Hg4SiGe3Te4 (P3m1)

This crystal was derived from HgGeTe (P3m1) by replacing 25% of the Ge by Si in an ordered pattern.

Structure relaxed by r2SCAN+rVV10 in our DFT code. Also run on that structure: the hybrid HSE06 (our DFT code). Relaxed separately: rVV10 (our DFT code).

Computing times, on virtual CPUs of a shared AMD EPYC server
Method | k-points | One run
r2SCAN+rVV10 (our DFT code) | 5×4×4 | 53 s on 2 CPUs
rVV10 (our DFT code) | 5×4×4 | 71 s on 1 CPU
r2SCAN+rVV10 (our DFT code, second run) | 5×4×4 | 59 s on 1 CPU
HSE06 (our DFT code) | 5×4×4 | 1.8 min on 6 CPUs
One run is the wall time to compute the 12-atom cell from scratch, at fixed geometry with those k-points, plus any analysis of its bands, orbitals and charges, which differs between methods.

HSE06 tends to make a metal's bands too wide and its moments too large, so a GGA is often nearer to measurement. The density of states is a broadened average over interpolated bands, and can be 20% or more from the value at the Fermi level itself.

The crystal is trigonal (P3m1). Its primitive cell in fractional coordinates:
a, b, c = 5.432, 8.273, 8.273 Å; α, β, γ = 60°, 90°, 90°
Si 0.3198 0.8333 0.3333
Ge 0.3084 0.8408 0.8296
Ge 0.3084 0.3296 0.3408
Ge 0.3084 0.3296 0.8296
Te 0.5821 0.1574 0.1713
Te 0.5875 0.1667 0.6667
Te 0.5821 0.6713 0.1713
Te 0.5821 0.6713 0.6574
Hg 0.0042 0.994 0.012
Hg 0.0042 0.994 0.494
Hg 0.9933 0.5 0
Hg 0.0042 0.512 0.494

Property | Method and value
Formation energy (eV/atom) | r2SCAN+rVV10 gives 0.063, rVV10 gives 0.015
Volume per atom (Å³) | r2SCAN+rVV10 gives 26.83, rVV10 gives 29.67
Bulk modulus (GPa) | rVV10 gives 22
Density of states within 0.4 eV of E_F (states/eV per atom) | r2SCAN+rVV10 gives 0.23, HSE06 gives 0.19, rVV10 gives 0.17
Shear modulus (GPa) | rVV10 gives 10
Debye temperature from elasticity (K) | rVV10 gives 128

It has no band gap in r2SCAN+rVV10. It has none in HSE06 either. BEEF-vdW in the program VASP has no result, as its relaxation didn't settle in 14 steps.

At 0 K, r2SCAN+rVV10 finds no imaginary vibration at the zone centre. In r2SCAN+rVV10 it is unstable against its elements.